CuAgSO4 (I-4)

CuAgSO4 was derived from LiAgSO4 (I-4) by replacing Li by Cu.

Structure relaxed by r2SCAN in the program VASP. Also run on that structure: local-orbital PBEsol+U+D3 (SIESTA; U = 4.5 eV on Cu 3d). Relaxed separately: PBEsol (VASP) and the machine-learned potential MACE-MPA-0.

Computing times, on virtual CPUs of a shared AMD EPYC server
Method | k-points | One run
r2SCAN (VASP) | 7×7×7 | not given
PBEsol (VASP) | 7×7×7 | not given
PBEsol+U+D3 (SIESTA) | 7×7×7 | 78 s on 2 CPUs
r2SCAN+D3(BJ) (VASP) | 7×7×7 | not given
TASK (VASP) | 7×7×7 | not given
revM06 (VASP) | 4×4×4 | not given
MACE-MPA-0 | n/a | under 1 s on 1 CPU
One run is the wall time to compute the 7-atom cell from scratch, at fixed geometry with those k-points, plus any analysis of its bands, orbitals and charges, which differs between methods.

The cell's proportions changed by 50% as it relaxed. A machine-learned potential finds that this structure, once disturbed, distorts and gains at least 14 meV per atom. The formation energy's elemental references include the S8 molecule.

Tetragonal, I-4 (No. 82), with a = 5.739 Å, c = 5.639 Å
Cu 2a (0, 0, 0)
O 8g (0.673, 0.125, 0.101)
S 2d (1/2, 0, 1/4)
Ag 2b (0, 0, 1/2)

Property | r2SCAN | PBEsol | PBEsol+U+D3 | MACE-MPA-0
Band gap (eV) | 0.51 | 0.15 | 0.85 | n/a
Formation energy (eV/atom) | −0.982 | −0.893 | n/a | −0.997
Volume per atom (Å³) | 13.27 | 13.04 | n/a | 14.32
Harmonic-mean electron mass (m_e) | 0.547 | n/a | 0.509 | n/a
Harmonic-mean hole mass (m_e) | 2.48 | n/a | 1.54 | n/a
Highest TO phonon at Γ (cm⁻¹) | n/a | 995 | n/a | 973

In r2SCAN the gap is indirect; the valence edge is mainly Cu d. revM06 typically makes a semiconductor's gap 1.3 eV too wide. The hybrid revM06 in the program VASP disagrees on the band gap, giving 4.39 eV. TASK in the program VASP disagrees on the band gap, giving 1.15 eV. The hybrid HSE06 in the program VASP has no result, as it relaxes the crystal to another structure.

At 0 K, PBEsol finds it unstable against strain.